Relaxed structures: RuCoAl2

One point defect at a time was put into RuCoAl2: Al vacancy (next to 6 Al, 2 Co and 6 Ru); Ru vacancy (next to 8 Al). The perfect cell has 24 atoms. Its lattice was held, and the atoms relaxed.

RuCoAl2 (Pmm2), relaxed in r2SCAN+SOC:
{"group": "Pmm2", "cell": {"a": 2.922, "b": 5.822, "c": 8.71}, "sites": [["Al", "2h", 0.5, 0.2454, 0.6643], ["Al", "2h", 0.5, 0.2463, 0.9952], ["Al", "2h", 0.5, 0.2506, 0.3407], ["Co", "1a", 0, 0, 0.5042], ["Co", "1a", 0, 0, 0.8266], ["Co", "1b", 0, 0.5, 0.5022], ["Ru", "1a", 0, 0, 0.1693], ["Ru", "1b", 0, 0.5, 0.1708], ["Ru", "1b", 0, 0.5, 0.8267]]}

A neutral Al vacancy (next to 6 Al, 2 Co and 6 Ru) in RuCoAl2 (Pmm2), 24-atom cell, relaxed in r2SCAN:
23
Lattice="5.8436 0 0 2.9218 -5.8224 0 -2.9218 0 -8.708" pbc="T T T"
Ru 1.498 -2.881 -7.256
Ru 4.346 -2.881 -7.256
Ru -1.526 -0.061 -7.265
Ru 1.526 -0.061 -7.265
Al 2.922 -4.417 -5.789
Al 5.844 -4.327 -5.771
Al 0 -1.456 -5.738
Al 2.922 -1.475 -5.687
Co 4.383 -5.806 -4.322
Co 7.304 -5.806 -4.322
Co 1.46 -2.923 -4.328
Co 4.384 -2.923 -4.328
Al 5.844 -4.416 -2.907
Al 2.922 -4.348 -2.884
Al 0 -1.4 -2.931
Al 2.922 -1.436 -2.905
Ru 1.405 -2.872 -1.46
Ru 4.438 -2.872 -1.46
Co 1.444 -0.003 -1.507
Co 4.399 -0.003 -1.507
Al 2.922 -4.389 -0.066
Al 2.922 -1.417 -0.061
Al 5.844 -4.443 -0.021

A neutral Al vacancy (next to 6 Al, 2 Co and 6 Ru) in RuCoAl2 (Pmm2), 24-atom cell, relaxed in PBEsol:
23
Lattice="5.8332 0 0 2.9166 -5.8151 0 -2.9166 0 -8.6953" pbc="T T T"
Ru 1.502 -2.875 -7.261
Ru 4.331 -2.875 -7.261
Ru -1.521 -0.056 -7.249
Ru 1.521 -0.056 -7.249
Al 2.917 -4.405 -5.775
Al 5.833 -4.318 -5.763
Al 0 -1.457 -5.731
Al 2.917 -1.472 -5.678
Co 4.375 -5.797 -4.318
Co 7.291 -5.797 -4.318
Co 1.456 -2.92 -4.32
Co 4.377 -2.92 -4.32
Al 5.833 -4.414 -2.9
Al 2.917 -4.347 -2.884
Al 0 -1.4 -2.931
Al 2.917 -1.43 -2.905
Ru 1.405 -2.867 -1.452
Ru 4.428 -2.867 -1.452
Co 1.433 -0.011 -1.497
Co 4.4 -0.011 -1.497
Al 2.917 -4.392 -0.063
Al 2.917 -1.408 -0.057
Al 5.833 -4.442 -0.029

A neutral Al vacancy (next to 6 Al, 2 Co and 6 Ru) in RuCoAl2 (Pmm2), 24-atom cell, relaxed in r2SCAN+SOC:
23
Lattice="5.8432 0 0 2.9216 -5.8223 0 -2.9216 0 -8.7105" pbc="T T T"
Ru 1.499 -2.882 -7.258
Ru 4.344 -2.882 -7.258
Ru -1.526 -0.059 -7.267
Ru 1.526 -0.059 -7.267
Al 2.922 -4.417 -5.789
Al 5.843 -4.327 -5.772
Al 0 -1.456 -5.741
Al 2.922 -1.475 -5.688
Co 4.383 -5.806 -4.323
Co 7.304 -5.806 -4.323
Co 1.46 -2.923 -4.329
Co 4.384 -2.923 -4.329
Al 5.843 -4.417 -2.909
Al 2.922 -4.348 -2.885
Al 0 -1.4 -2.933
Al 2.922 -1.436 -2.907
Ru 1.405 -2.871 -1.46
Ru 4.439 -2.871 -1.46
Co 1.444 -0.003 -1.508
Co 4.399 -0.003 -1.508
Al 2.922 -4.388 -0.066
Al 2.922 -1.417 -0.059
Al 5.843 -4.444 -0.022

A neutral Ru vacancy (next to 8 Al) in RuCoAl2 (Pmm2), 24-atom cell, relaxed in r2SCAN:
{"group": "Fmm2", "cell": {"a": 5.844, "b": 11.645, "c": 17.416}, "sites": [["Al", "16e", 0.2455, 0.1245, 0.9194], ["Al", "16e", 0.246, 0.1226, 0.7484], ["Al", "16e", 0.2499, 0.1236, 0.0821], ["Co", "4a", 0, 0, 0.0032], ["Co", "4a", 0, 0, 0.1663], ["Co", "4a", 0, 0, 0.4993], ["Co", "4a", 0, 0, 0.6619], ["Co", "8c", 0, 0.2491, 0.0004], ["Ru", "4a", 0, 0, 0.3345], ["Ru", "8c", 0, 0.2489, 0.3355], ["Ru", "8c", 0, 0.2492, 0.6641]]}

A neutral Ru vacancy (next to 8 Al) in RuCoAl2 (Pmm2), 24-atom cell, relaxed in PBEsol:
{"group": "Fmm2", "cell": {"a": 5.833, "b": 11.63, "c": 17.391}, "sites": [["Al", "16e", 0.2441, 0.1239, 0.9193], ["Al", "16e", 0.2447, 0.1218, 0.7487], ["Al", "16e", 0.2499, 0.1234, 0.0819], ["Co", "4a", 0, 0, 0.0034], ["Co", "4a", 0, 0, 0.1665], ["Co", "4a", 0, 0, 0.499], ["Co", "4a", 0, 0, 0.6617], ["Co", "8c", 0, 0.2491, 0.0003], ["Ru", "4a", 0, 0, 0.3346], ["Ru", "8c", 0, 0.248, 0.3353], ["Ru", "8c", 0, 0.2493, 0.6644]]}

A neutral Ru vacancy (next to 8 Al) in RuCoAl2 (Pmm2), 24-atom cell, relaxed in r2SCAN+SOC:
{"group": "Fmm2", "cell": {"a": 5.843, "b": 11.645, "c": 17.421}, "sites": [["Al", "16e", 0.2454, 0.1245, 0.9195], ["Al", "16e", 0.2459, 0.1225, 0.7484], ["Al", "16e", 0.2499, 0.1236, 0.0821], ["Co", "4a", 0, 0, 0.0032], ["Co", "4a", 0, 0, 0.1663], ["Co", "4a", 0, 0, 0.4993], ["Co", "4a", 0, 0, 0.6619], ["Co", "8c", 0, 0.2491, 0.0004], ["Ru", "4a", 0, 0, 0.3346], ["Ru", "8c", 0, 0.2487, 0.3355], ["Ru", "8c", 0, 0.2493, 0.6641]]}
